Relaxed structures: In3Ga9Al12GeAs23

A second Ge atom was put on As sites at different distances from the first, in Ge-doped InGa3Al4As8. All runs used one cell of 48 atoms, in which the atoms and the lattice relaxed.

In3Ga9Al12GeAs23 (Cm), relaxed in r2SCAN:
{"group": "Cm", "cell": {"a": 7.003, "b": 12.133, "c": 26.667, "beta": 95.01}, "sites": [["Al", "2a", 0.0393, 0.5, 0.618], ["Al", "2a", 0.0424, 0, 0.1274], ["Al", "2a", 0.1687, 0, 0.4964], ["Al", "2a", 0.294, 0, 0.8816], ["Al", "4b", 0.0396, 0.1667, 0.6187], ["Al", "4b", 0.0425, 0.3332, 0.1274], ["Al", "4b", 0.1638, 0.3349, 0.4964], ["Al", "4b", 0.2937, 0.3335, 0.8816], ["As", "2a", 0.0115, 0, 0.0346], ["As", "2a", 0.1328, 0, 0.4031], ["As", "2a", 0.1371, 0.5, 0.9115], ["As", "2a", 0.2596, 0.5, 0.2801], ["As", "2a", 0.2644, 0, 0.7894], ["As", "2a", 0.3835, 0.5, 0.6497], ["As", "2a", 0.3857, 0, 0.1569], ["As", "4b", 0.0087, 0.1667, 0.526], ["As", "4b", 0.0115, 0.3333, 0.0346], ["As", "4b", 0.1352, 0.3325, 0.4031], ["As", "4b", 0.1371, 0.1667, 0.9113], ["As", "4b", 0.2603, 0.1664, 0.28], ["As", "4b", 0.2626, 0.3339, 0.7895], ["As", "4b", 0.3832, 0.1668, 0.6497], ["As", "4b", 0.3857, 0.3333, 0.1571], ["Ga", "2a", 0.168, 0.5, 0.0042], ["Ga", "2a", 0.2898, 0.5, 0.3728], ["Ga", "2a", 0.4166, 0, 0.2498], ["Ga", "4b", 0.168, 0.1667, 0.0041], ["Ga", "4b", 0.2915, 0.1661, 0.3728], ["Ga", "4b", 0.4167, 0.3333, 0.2501], ["Ge", "2a", 0.0089, 0.5, 0.5264], ["In", "2a", 0.4173, 0.5, 0.7478], ["In", "4b", 0.4151, 0.1674, 0.7478]]}

In3Ga9Al12GeAs23 (Cm), relaxed in PBEsol:
{"group": "Cm", "cell": {"a": 6.992, "b": 12.114, "c": 26.636, "beta": 95.0}, "sites": [["Al", "2a", 0.0394, 0.5, 0.618], ["Al", "2a", 0.0423, 0, 0.1274], ["Al", "2a", 0.1686, 0, 0.4964], ["Al", "2a", 0.2941, 0, 0.8815], ["Al", "4b", 0.0396, 0.1667, 0.6187], ["Al", "4b", 0.0425, 0.3332, 0.1274], ["Al", "4b", 0.1639, 0.3349, 0.4964], ["Al", "4b", 0.2936, 0.3335, 0.8816], ["As", "2a", 0.0115, 0, 0.0346], ["As", "2a", 0.1325, 0, 0.4031], ["As", "2a", 0.1371, 0.5, 0.9117], ["As", "2a", 0.2595, 0.5, 0.2801], ["As", "2a", 0.2646, 0, 0.7893], ["As", "2a", 0.3834, 0.5, 0.6497], ["As", "2a", 0.3857, 0, 0.1569], ["As", "4b", 0.0087, 0.1667, 0.526], ["As", "4b", 0.0114, 0.3332, 0.0346], ["As", "4b", 0.1353, 0.3324, 0.4031], ["As", "4b", 0.1371, 0.1667, 0.9114], ["As", "4b", 0.2603, 0.1664, 0.2801], ["As", "4b", 0.2624, 0.3341, 0.7893], ["As", "4b", 0.3833, 0.1667, 0.6497], ["As", "4b", 0.3857, 0.3334, 0.1573], ["Ga", "2a", 0.168, 0.5, 0.0043], ["Ga", "2a", 0.2896, 0.5, 0.3728], ["Ga", "2a", 0.4166, 0, 0.2498], ["Ga", "4b", 0.168, 0.1666, 0.0041], ["Ga", "4b", 0.2916, 0.166, 0.3728], ["Ga", "4b", 0.4167, 0.3333, 0.2502], ["Ge", "2a", 0.0088, 0.5, 0.5264], ["In", "2a", 0.4176, 0.5, 0.7476], ["In", "4b", 0.4149, 0.1676, 0.7476]]}

In3Ga9Al12GeAs23 (Cm), relaxed in r2SCAN+D3(BJ)-ATM:
{"group": "Cm", "cell": {"a": 6.977, "b": 12.087, "c": 26.573, "beta": 95.01}, "sites": [["Al", "2a", 0.0392, 0, 0.1184], ["Al", "2a", 0.1647, 0, 0.5037], ["Al", "2a", 0.291, 0, 0.8725], ["Al", "2a", 0.294, 0.5, 0.3821], ["Al", "4b", 0.0396, 0.3335, 0.1183], ["Al", "4b", 0.1695, 0.335, 0.5037], ["Al", "4b", 0.2908, 0.3332, 0.8725], ["Al", "4b", 0.2937, 0.1667, 0.3814], ["As", "2a", 0.0688, 0, 0.2105], ["As", "2a", 0.0738, 0.5, 0.72], ["As", "2a", 0.1962, 0.5, 0.0884], ["As", "2a", 0.2007, 0, 0.5969], ["As", "2a", 0.3218, 0, 0.9654], ["As", "2a", 0.4476, 0.5, 0.8431], ["As", "2a", 0.4498, 0, 0.3504], ["As", "4b", 0.0707, 0.334, 0.2104], ["As", "4b", 0.0731, 0.1664, 0.72], ["As", "4b", 0.1962, 0.1667, 0.0886], ["As", "4b", 0.1981, 0.3325, 0.5969], ["As", "4b", 0.3218, 0.3333, 0.9654], ["As", "4b", 0.3246, 0.1667, 0.474], ["As", "4b", 0.4476, 0.1666, 0.8428], ["As", "4b", 0.4502, 0.3332, 0.3504], ["Ga", "2a", 0.0437, 0.5, 0.6273], ["Ga", "2a", 0.1653, 0.5, 0.9957], ["Ga", "2a", 0.4168, 0.5, 0.7502], ["Ga", "4b", 0.0418, 0.1661, 0.6273], ["Ga", "4b", 0.1653, 0.1666, 0.9958], ["Ga", "4b", 0.4166, 0.1667, 0.7499], ["Ge", "2a", 0.3245, 0.5, 0.4737], ["In", "2a", 0.4159, 0, 0.2523], ["In", "4b", 0.4183, 0.3325, 0.2523]]}

In3Ga9Al12Ge2As22 (P1), close pair, relaxed in r2SCAN:
48
Lattice="-6.1054 -3.5166 0.0583 6.1056 -3.5169 0.0571 2.0325 0.7353 26.2" pbc="T T T"
Ga -2.035 -3.624 0.13
Ga 2.036 -3.601 0.135
Ga -0.001 -0.083 0.078
As -2.035 -1.255 0.888
As 2.031 -1.247 0.905
As 0.004 -4.762 0.968
Al 0 -4.723 3.427
Al 4.071 -4.729 3.408
Al 2.033 -1.21 3.362
As 2.037 -5.885 4.219
As -0.002 -2.362 4.172
As 4.068 -2.372 4.158
Ga -0.002 -2.32 6.638
Ga 4.067 -2.333 6.621
Ga 2.038 -5.847 6.681
As -2.031 -3.495 7.438
As 2.029 -3.494 7.438
As 6.105 -3.466 7.452
Ga -2.029 -3.457 9.891
Ga 2.027 -3.456 9.891
Ga 6.105 -3.419 9.913
As 2.025 -1.1 10.612
As 4.078 -4.617 10.669
As -0.001 -4.561 10.809
Al 4.074 -4.61 13.116
Al 2.029 -1.093 13.06
Al -0.001 -4.616 13.328
As 4.023 -2.275 13.816
As 2.081 -5.792 13.875
Ge -0.001 -2.088 14.07
Al -4.002 -2.737 16.211
Al 3.998 -2.737 16.21
Al -0.002 -2.985 16.455
Ge -0.002 -0.447 16.568
As -2.085 -3.979 17.149
As 2.081 -3.979 17.149
In -0.001 -0.724 19.313
In -2.059 -4.13 19.761
In 2.056 -4.13 19.761
As -0.001 -5.408 20.61
As -1.966 -1.744 20.663
As 1.963 -1.744 20.664
Al -0.002 -5.311 23.081
Al -2.014 -1.741 23.095
Al 2.01 -1.741 23.095
As -4.066 -2.9 23.877
As -0.002 -2.946 23.868
As 4.061 -2.901 23.876

In3Ga9Al12Ge2As22 (P1), close pair, relaxed in PBEsol:
48
Lattice="-6.0986 -3.5095 0.0627 6.0989 -3.5102 0.0606 2.0285 0.7028 26.1165" pbc="T T T"
Ga -2.032 -3.627 0.131
Ga 2.033 -3.598 0.135
Ga 0 -0.086 0.075
As -2.033 -1.258 0.876
As 2.028 -1.248 0.899
As 0.005 -4.756 0.968
Al 0 -4.715 3.426
Al 4.066 -4.724 3.399
Al 2.03 -1.21 3.354
As 4.062 -2.369 4.149
As 2.036 -5.875 4.215
As -0.003 -2.357 4.169
Ga -0.002 -2.313 6.631
Ga 4.061 -2.329 6.608
Ga 2.037 -5.836 6.673
As -2.029 -3.488 7.426
As 2.026 -3.486 7.425
As 6.098 -3.454 7.44
Ga -2.023 -3.449 9.875
Ga 2.02 -3.448 9.875
Ga 6.098 -3.398 9.898
As 4.076 -4.603 10.639
As 2.019 -1.092 10.58
As -0.001 -4.543 10.806
Al 2.019 -1.081 13.024
Al 4.076 -4.591 13.083
Al -0.002 -4.571 13.328
As 2.079 -5.764 13.836
As 4.016 -2.255 13.773
Ge -0.002 -2.059 14.067
Al -3.983 -2.766 16.156
Al 3.977 -2.767 16.154
Al -0.003 -3.035 16.422
Ge -0.003 -0.481 16.45
As -2.091 -4.014 17.121
As 2.085 -4.013 17.122
In -0.002 -0.786 19.176
In -2.058 -4.169 19.726
In 2.053 -4.169 19.727
As -0.003 -5.475 20.524
As -1.941 -1.773 20.587
As 1.936 -1.772 20.588
Al -0.004 -5.352 22.994
Al -2.007 -1.776 23.018
Al 1.999 -1.776 23.019
As -0.004 -2.991 23.789
As -4.06 -2.93 23.798
As 4.052 -2.932 23.796

In3Ga9Al12Ge2As22 (P1), close pair, relaxed in r2SCAN+D3(BJ)-ATM:
48
Lattice="-6.0823 -3.5031 0.0597 6.0825 -3.5035 0.0585 2.0248 0.7202 26.0943" pbc="T T T"
Ga -2.027 -3.614 0.131
Ga 2.028 -3.589 0.136
Ga -0.001 -0.084 0.078
As -2.027 -1.253 0.883
As 2.023 -1.244 0.901
As 0.004 -4.745 0.966
Al 2.025 -1.206 3.35
Al 0 -4.705 3.417
Al 4.055 -4.712 3.396
As 4.052 -2.363 4.142
As 2.03 -5.863 4.205
As -0.002 -2.352 4.158
Ga -0.002 -2.31 6.615
Ga 4.051 -2.324 6.596
Ga 2.031 -5.825 6.658
As -2.023 -3.482 7.41
As 2.021 -3.48 7.41
As 6.082 -3.451 7.425
Ga -2.021 -3.443 9.855
Ga 2.018 -3.442 9.854
Ga 6.082 -3.401 9.878
As 4.064 -4.598 10.627
As 2.016 -1.094 10.57
As -0.001 -4.539 10.774
Al 2.019 -1.087 13.007
Al 4.061 -4.591 13.065
Al -0.001 -4.588 13.284
As 2.073 -5.766 13.82
As 4.007 -2.263 13.76
Ge -0.001 -2.074 14.028
Al -3.983 -2.736 16.145
Al 3.979 -2.736 16.143
Al -0.002 -2.992 16.395
Ge -0.002 -0.459 16.481
As -2.08 -3.976 17.087
As 2.076 -3.976 17.087
In -0.001 -0.745 19.211
In -2.052 -4.134 19.689
In 2.049 -4.134 19.69
As -0.001 -5.416 20.524
As -1.95 -1.752 20.581
As 1.948 -1.752 20.581
Al -0.002 -5.31 22.987
Al -2.005 -1.749 23.004
Al 2 -1.749 23.004
As -0.002 -2.954 23.772
As -4.05 -2.903 23.782
As 4.045 -2.904 23.78

In3Ga9Al12Ge2As22 (Cm), far pair, relaxed in r2SCAN:
{"group": "Cm", "cell": {"a": 7.019, "b": 12.157, "c": 26.597, "beta": 95.2}, "sites": [["Al", "2a", 0.0355, 0.5, 0.6184], ["Al", "2a", 0.0434, 0, 0.1276], ["Al", "2a", 0.1659, 0, 0.497], ["Al", "2a", 0.2933, 0, 0.8812], ["Al", "4b", 0.0368, 0.1667, 0.619], ["Al", "4b", 0.0447, 0.3337, 0.1275], ["Al", "4b", 0.1628, 0.334, 0.4969], ["Al", "4b", 0.2934, 0.3333, 0.8812], ["As", "2a", 0.0123, 0, 0.0343], ["As", "2a", 0.1355, 0, 0.4033], ["As", "2a", 0.1369, 0.5, 0.9109], ["As", "2a", 0.2625, 0, 0.7888], ["As", "2a", 0.3804, 0.5, 0.6494], ["As", "2a", 0.387, 0, 0.157], ["As", "4b", 0.0073, 0.1664, 0.5262], ["As", "4b", 0.0126, 0.3334, 0.0343], ["As", "4b", 0.1361, 0.3326, 0.4034], ["As", "4b", 0.1369, 0.1667, 0.9109], ["As", "4b", 0.2612, 0.3339, 0.7889], ["As", "4b", 0.2622, 0.1666, 0.2796], ["As", "4b", 0.3804, 0.1669, 0.6496], ["As", "4b", 0.3883, 0.3327, 0.157], ["Ga", "2a", 0.1686, 0.5, 0.0038], ["Ga", "2a", 0.2902, 0.5, 0.3728], ["Ga", "2a", 0.4222, 0, 0.2507], ["Ga", "4b", 0.1687, 0.1667, 0.004], ["Ga", "4b", 0.2925, 0.1663, 0.3726], ["Ga", "4b", 0.4168, 0.3353, 0.2506], ["Ge", "2a", 0.0087, 0.5, 0.5258], ["Ge", "2a", 0.2629, 0.5, 0.2805], ["In", "2a", 0.4153, 0.5, 0.7483], ["In", "4b", 0.414, 0.1672, 0.7484]]}

In3Ga9Al12Ge2As22 (Cm), far pair, relaxed in PBEsol:
{"group": "Cm", "cell": {"a": 7.009, "b": 12.142, "c": 26.548, "beta": 95.2}, "sites": [["Al", "2a", 0.0355, 0.5, 0.6183], ["Al", "2a", 0.0431, 0, 0.1277], ["Al", "2a", 0.1663, 0, 0.4971], ["Al", "2a", 0.2931, 0, 0.8811], ["Al", "4b", 0.0368, 0.1667, 0.6189], ["Al", "4b", 0.0447, 0.3337, 0.1276], ["Al", "4b", 0.1629, 0.3339, 0.4969], ["Al", "4b", 0.2933, 0.3333, 0.8812], ["As", "2a", 0.0121, 0, 0.0343], ["As", "2a", 0.1354, 0, 0.4033], ["As", "2a", 0.1369, 0.5, 0.9109], ["As", "2a", 0.2628, 0, 0.7886], ["As", "2a", 0.3802, 0.5, 0.6494], ["As", "2a", 0.3868, 0, 0.1572], ["As", "4b", 0.0074, 0.1663, 0.526], ["As", "4b", 0.0124, 0.3335, 0.0342], ["As", "4b", 0.1363, 0.3326, 0.4033], ["As", "4b", 0.1369, 0.1667, 0.911], ["As", "4b", 0.2612, 0.334, 0.7887], ["As", "4b", 0.2621, 0.1666, 0.2796], ["As", "4b", 0.3805, 0.1668, 0.6496], ["As", "4b", 0.3882, 0.3327, 0.1572], ["Ga", "2a", 0.1684, 0.5, 0.0039], ["Ga", "2a", 0.2904, 0.5, 0.3729], ["Ga", "2a", 0.4222, 0, 0.2509], ["Ga", "4b", 0.1686, 0.1666, 0.0041], ["Ga", "4b", 0.2926, 0.1663, 0.3727], ["Ga", "4b", 0.4168, 0.3352, 0.2509], ["Ge", "2a", 0.0089, 0.5, 0.5256], ["Ge", "2a", 0.2628, 0.5, 0.2806], ["In", "2a", 0.4156, 0.5, 0.7481], ["In", "4b", 0.4139, 0.1674, 0.7482]]}

In3Ga9Al12Ge2As22 (Cm), far pair, relaxed in r2SCAN+D3(BJ)-ATM:
{"group": "Cm", "cell": {"a": 6.993, "b": 12.112, "c": 26.497, "beta": 95.21}, "sites": [["Al", "2a", 0.0352, 0.5, 0.6183], ["Al", "2a", 0.0434, 0, 0.1277], ["Al", "2a", 0.1659, 0, 0.497], ["Al", "2a", 0.2933, 0, 0.8813], ["Al", "4b", 0.0366, 0.1667, 0.6189], ["Al", "4b", 0.0448, 0.3337, 0.1276], ["Al", "4b", 0.1627, 0.334, 0.4968], ["Al", "4b", 0.2934, 0.3333, 0.8813], ["As", "2a", 0.0124, 0, 0.0344], ["As", "2a", 0.1356, 0, 0.4033], ["As", "2a", 0.1369, 0.5, 0.9109], ["As", "2a", 0.2625, 0, 0.7889], ["As", "2a", 0.3801, 0.5, 0.6493], ["As", "2a", 0.3871, 0, 0.157], ["As", "4b", 0.0072, 0.1663, 0.5261], ["As", "4b", 0.0126, 0.3334, 0.0343], ["As", "4b", 0.1362, 0.3326, 0.4033], ["As", "4b", 0.137, 0.1667, 0.911], ["As", "4b", 0.2612, 0.3339, 0.789], ["As", "4b", 0.2623, 0.1666, 0.2796], ["As", "4b", 0.3802, 0.1669, 0.6495], ["As", "4b", 0.3883, 0.3327, 0.157], ["Ga", "2a", 0.1686, 0.5, 0.0039], ["Ga", "2a", 0.2902, 0.5, 0.3728], ["Ga", "2a", 0.4224, 0, 0.2508], ["Ga", "4b", 0.1687, 0.1667, 0.004], ["Ga", "4b", 0.2925, 0.1663, 0.3726], ["Ga", "4b", 0.4169, 0.3353, 0.2507], ["Ge", "2a", 0.0087, 0.5, 0.5256], ["Ge", "2a", 0.263, 0.5, 0.2805], ["In", "2a", 0.4152, 0.5, 0.7482], ["In", "4b", 0.4139, 0.1672, 0.7483]]}

InGa3Al4As8 (Cm), relaxed in r2SCAN+D3(BJ)-ATM:
{"group": "Cm", "cell": {"a": 6.985, "b": 4.033, "c": 26.486, "beta": 95.03}, "sites": [["Al", "2a", 0.127, 0.5, 0.8809], ["Al", "2a", 0.3732, 0.5, 0.6195], ["Al", "2a", 0.3757, 0, 0.1271], ["Al", "2a", 0.4987, 0, 0.4963], ["As", "2a", 0.0935, 0, 0.2803], ["As", "2a", 0.0962, 0.5, 0.7887], ["As", "2a", 0.2165, 0, 0.6495], ["As", "2a", 0.2191, 0.5, 0.1571], ["As", "2a", 0.3422, 0.5, 0.5266], ["As", "2a", 0.3448, 0, 0.0343], ["As", "2a", 0.4678, 0, 0.4035], ["As", "2a", 0.4703, 0.5, 0.9108], ["Ga", "2a", 0.0012, 0, 0.0036], ["Ga", "2a", 0.1243, 0, 0.3729], ["Ga", "2a", 0.25, 0.5, 0.25], ["In", "2a", 0.2496, 0, 0.7489]]}
